Relaxed structures: Si7C6Ge

Hydrostatic pressure was applied to Si7C6Ge. The atoms and the lattice relaxed at each pressure.

Si7C6Ge (R3m), at 1.5 GPa, relaxed in rev-vdW-DF2 (VASP):
{"group": "R3m", "cell": {"a": 3.059, "c": 61.47}, "sites": [["C", "3a", 0, 0, 0.1462], ["C", "3a", 0, 0, 0.2694], ["C", "3a", 0, 0, 0.4385], ["C", "3a", 0, 0, 0.5616], ["C", "3a", 0, 0, 0.7308], ["C", "3a", 0, 0, 0.8539], ["Ge", "3a", 0, 0, 0.9872], ["Si", "3a", 0, 0, 0.1155], ["Si", "3a", 0, 0, 0.2386], ["Si", "3a", 0, 0, 0.4078], ["Si", "3a", 0, 0, 0.5309], ["Si", "3a", 0, 0, 0.6999], ["Si", "3a", 0, 0, 0.8232], ["Si", "3a", 0, 0, 0.9465]]}

Si7C6Ge (R3m), at 3 GPa, relaxed in rev-vdW-DF2 (VASP):
{"group": "R3m", "cell": {"a": 3.051, "c": 61.196}, "sites": [["C", "3a", 0, 0, 0.146], ["C", "3a", 0, 0, 0.2694], ["C", "3a", 0, 0, 0.4382], ["C", "3a", 0, 0, 0.5617], ["C", "3a", 0, 0, 0.7304], ["C", "3a", 0, 0, 0.8539], ["Ge", "3a", 0, 0, 0.0126], ["Si", "3a", 0, 0, 0.0533], ["Si", "3a", 0, 0, 0.1768], ["Si", "3a", 0, 0, 0.3005], ["Si", "3a", 0, 0, 0.469], ["Si", "3a", 0, 0, 0.5925], ["Si", "3a", 0, 0, 0.7612], ["Si", "3a", 0, 0, 0.8846]]}
